Relaxed structures: TiNbO4

The amount of N in TiNbO4 was varied, by putting it in place of one O atom (site 7 of 9) in cells of 36 and 18 atoms. In each cell the atoms and the lattice relaxed.

TiNbO4 (Cm), relaxed in HSE06:
{"group": "Cm", "cell": {"a": 8.899, "b": 6.703, "c": 7.296, "beta": 114.55}, "sites": [["Nb", "2a", 0.1578, 0.5, 0.6628], ["Nb", "2a", 0.1777, 0.5, 0.174], ["Nb", "2a", 0.3475, 0, 0.3571], ["O", "2a", 0.0698, 0.5, 0.8723], ["O", "2a", 0.1065, 0, 0.8116], ["O", "2a", 0.2417, 0, 0.5483], ["O", "2a", 0.2723, 0.5, 0.4758], ["O", "2a", 0.4028, 0.5, 0.2061], ["O", "2a", 0.4352, 0, 0.1418], ["O", "4b", 0.0057, 0.2818, 0.4938], ["O", "4b", 0.1632, 0.2007, 0.1718], ["O", "4b", 0.3416, 0.3004, 0.8471], ["Ti", "2a", 0.0126, 0, 0.5205], ["Ti", "2a", 0.3334, 0, 0.8472], ["Ti", "2a", 0.4972, 0.5, 0.9995]]}

N substituting for O (site 7 of 9) in TiNbO4 (Cm), 4.17% N, relaxed in r2SCAN:
36
Lattice="-0.0008 -6.7073 0.0054 -1.5364 3.3588 -6.7072 8.9433 0.0011 0.0932" pbc="T T T"
Ti -1.474 -3.309 -6.573
O 1.816 -3.316 -5.864
O 6.409 0.03 -5.751
O -0.59 2.027 -5.552
O -0.606 -1.976 -5.537
Nb -0.384 0.045 -5.543
O 3.852 1.382 -5.48
O 3.888 -1.322 -5.448
Nb 3.804 -3.389 -5.34
O 1.46 0.016 -5.329
O 5.908 -3.375 -5.233
Nb 4.985 -0.074 -4.356
Nb 0.625 -3.332 -4.305
O -0.496 0.017 -3.568
O 1.393 -4.837 -3.28
O 4.113 -3.377 -3.327
Ti 6.055 -3.391 -3.337
O 1.395 -1.834 -3.278
N 5.944 -1.319 -3.25
O 5.959 1.31 -3.25
Ti 1.511 0.022 -3.059
O 3.426 0.029 -3.011
O 7.949 -3.371 -2.939
Nb 2.418 -3.337 -2.32
Nb 6.966 -0.14 -2.078
O 6.03 -3.376 -1.211
O 1.547 0.019 -1.212
Ti 3.576 0.04 -1.053
O 7.999 -5.383 -0.953
O 3.524 -4.678 -1.015
Ti 7.896 -3.477 -0.97
O 3.536 -1.99 -1.027
O 8 -1.299 -0.981
O 0.988 -3.345 -0.837
O 5.485 0.028 -0.731
Ti 4.444 -3.326 -0.091

N substituting for O (site 7 of 9) in TiNbO4 (Cm), 4.17% N, relaxed in PBEsol:
36
Lattice="0.0002 -6.6899 0.0052 -1.5056 3.3502 -6.67 8.9141 -0.0003 0.0576" pbc="T T T"
Ti -1.441 -3.31 -6.546
O 1.826 -3.31 -5.828
O 6.417 0.027 -5.749
O -0.589 -1.969 -5.508
Nb -0.36 0.036 -5.5
O 3.867 1.371 -5.474
O -0.575 2.014 -5.524
O 3.895 -1.323 -5.448
Nb 3.834 -3.361 -5.348
O 5.901 -3.369 -5.254
O 1.49 0.014 -5.3
Nb 4.986 -0.038 -4.36
Nb 0.605 -3.325 -4.293
O -0.474 0.017 -3.542
O 1.406 -4.812 -3.278
O 4.096 -3.372 -3.325
Ti 6.027 -3.351 -3.345
O 1.403 -1.844 -3.272
N 5.935 -1.324 -3.268
O 5.959 1.309 -3.258
Ti 1.545 0.02 -3.057
O 7.934 -3.362 -2.962
O 3.442 0.024 -3.016
Nb 2.42 -3.33 -2.278
Nb 6.955 -0.137 -2.1
O 6.007 -3.366 -1.232
O 1.548 0.015 -1.21
O 7.976 -5.37 -0.99
O 3.512 -4.676 -1.023
Ti 7.864 -3.466 -1
O 3.52 -1.981 -1.038
O 7.986 -1.311 -1.011
Ti 3.571 0.029 -1.045
O 0.993 -3.341 -0.836
O 5.49 0.027 -0.745
Ti 4.431 -3.324 -0.095

N substituting for O (site 7 of 9) in TiNbO4 (Cm), 4.17% N, relaxed in HSE06:
36
Lattice="-0.0003 -6.6962 0.0063 -1.5391 3.3543 -6.6955 8.8988 0.0004 0.1065" pbc="T T T"
Ti -1.477 -3.317 -6.546
O 1.796 -3.305 -5.878
O 6.368 0.034 -5.735
O -0.605 -1.979 -5.538
Nb -0.396 0.039 -5.53
O -0.591 2.032 -5.54
O 3.858 -1.308 -5.422
O 3.811 1.396 -5.447
Nb 3.735 -3.407 -5.285
O 1.43 0.019 -5.345
O 5.878 -3.362 -5.172
Nb 0.657 -3.325 -4.302
Nb 4.95 -0.107 -4.343
O -0.506 0 -3.57
O 1.372 -4.848 -3.266
O 4.114 -3.362 -3.305
Ti 6.048 -3.416 -3.314
O 1.399 -1.814 -3.281
N 5.909 -1.301 -3.226
O 5.926 1.309 -3.225
Ti 1.47 0.023 -3.036
O 3.39 0.033 -2.985
O 7.906 -3.359 -2.917
Nb 2.395 -3.331 -2.359
Nb 6.919 -0.132 -2.053
O 6.007 -3.365 -1.199
O 1.535 0.019 -1.211
Ti 3.575 0.043 -1.07
O 3.511 -4.66 -1.018
O 3.524 -1.995 -1.026
O 7.957 -5.367 -0.923
Ti 7.891 -3.491 -0.946
O 7.954 -1.264 -0.949
O 0.973 -3.327 -0.843
O 5.427 0.02 -0.709
Ti 4.421 -3.322 -0.119

N substituting for O (site 7 of 9) in TiNbO4 (Cm), 8.33% N, relaxed in r2SCAN:
18
Lattice="-4.4877 -3.3263 -0.0392 -4.495 3.336 -0.0407 2.9579 -0.0018 -6.6864" pbc="T T T"
Ti -1.508 -3.294 -6.708
O -2.518 0.055 -5.833
O -0.587 -1.993 -5.59
Nb -0.464 0.034 -5.569
O -0.536 2.036 -5.548
O 1.462 -0.033 -5.295
Nb -3.984 0.045 -4.402
O -0.47 -0.042 -3.551
N -3.045 -1.32 -3.376
Ti -7.455 0.057 -3.329
O -2.955 1.327 -3.313
O -5.524 0.034 -3.09
Nb -1.999 -0.127 -2.223
O -7.448 -0.014 -1.357
O -5.447 -2.009 -1.093
Ti -5.545 -0.054 -1.098
O -5.453 2.02 -1.088
O -3.504 0.02 -0.859

N substituting for O (site 7 of 9) in TiNbO4 (Cm), 8.33% N, relaxed in PBEsol:
18
Lattice="-4.4698 -3.3196 -0.0283 -4.4787 3.3315 -0.03 2.9626 -0.0022 -6.6632" pbc="T T T"
Ti -1.485 -3.293 -6.674
O -2.496 0.058 -5.799
O -0.574 -1.986 -5.565
Nb -0.452 0.038 -5.538
O -0.52 2.032 -5.52
O 1.475 -0.033 -5.274
Nb -3.958 0.062 -4.378
O -0.462 -0.048 -3.531
N -3.036 -1.319 -3.36
Ti -7.418 0.064 -3.297
O -2.927 1.329 -3.282
O -5.492 0.041 -3.066
Nb -1.987 -0.131 -2.204
O -7.418 -0.012 -1.331
O -5.427 -2.007 -1.081
Ti -5.518 -0.056 -1.087
O -5.425 2.01 -1.065
O -3.488 0.015 -0.85

N substituting for O (site 7 of 9) in TiNbO4 (Cm), 8.33% N, relaxed in HSE06:
18
Lattice="-4.4781 -3.3442 -0.0205 -4.4645 3.3261 -0.0453 2.9551 0.0309 -6.6733" pbc="T T T"
O -2.496 0.071 -5.84
O -0.575 2.055 -5.567
O -0.606 -1.955 -5.545
Nb -0.45 -0.072 -5.466
O 1.419 0.001 -5.344
Nb -3.952 0.023 -4.269
N -2.834 -1.383 -3.511
O -0.435 0.071 -3.536
O -2.884 1.453 -3.426
Ti -2.93 -3.194 -3.212
O -5.462 -0.006 -3.018
Nb -2.141 0.005 -2.261
O -7.403 -0.01 -1.325
O -5.427 2.036 -1.096
O -5.435 -2.006 -1.044
Ti -5.521 -0.168 -1.009
O -3.509 0.007 -0.843
Ti -4.471 3.169 -0.048
